Cubic Sr2FeI6 from first principles

The starting structure is that of Mg2FeH6 (Fm-3m), with H replaced by I and Mg replaced by Sr.

Structure relaxed by LDA in the program VASP. Also run on that structure: r2SCAN (VASP). Relaxed separately: the machine-learned potential PET-OMat-S.

Computing times, on virtual CPUs of a shared server
Method | k-points | One run
LDA (VASP) | 5×5×5 | 67 s on 1 CPU
r2SCAN (VASP) | 5×5×5 | 4.8 min on 1 CPU
PET-OMat-S | n/a | under 1 s on 1 CPU
One run is the wall time to compute the 9-atom cell from scratch, at fixed geometry with those k-points, plus any analysis of its bands, orbitals and charges, which differs between methods.

A machine-learned potential finds that this structure, once disturbed, distorts and gains at least 175 meV per atom. The properties listed below are for a state with no moment on Fe. Spin-orbit coupling is left out of the properties listed below, though the crystal holds I. The formation energy's elemental references include the I2 molecule.

The crystal is cubic (Fm-3m). Its primitive cell in POSCAR format:
Sr2FeI6
1.0
0 5.2173 5.2173
5.2173 0 5.2173
5.2173 5.2173 0
Fe Sr I
1 2 6
Direct
0 0 0
0.25 0.25 0.25
0.75 0.75 0.75
0.7572 0.2428 0.7572
0.2428 0.2428 0.7572
0.7572 0.7572 0.2428
0.2428 0.7572 0.2428
0.2428 0.7572 0.7572
0.7572 0.2428 0.2428

Property | Method and value
Band gap (eV) | LDA gives 0.39, r2SCAN gives 1.36
Formation energy (eV/atom) | LDA gives −1.312, PET-OMat-S gives −1.098
Volume per atom (Å³) | LDA gives 31.56, PET-OMat-S gives 35.62

In LDA the valence edge is mainly Fe d.

At 0 K, PET-OMat-S finds it unstable, with imaginary vibration at the zone centre (down to 59i cm⁻¹).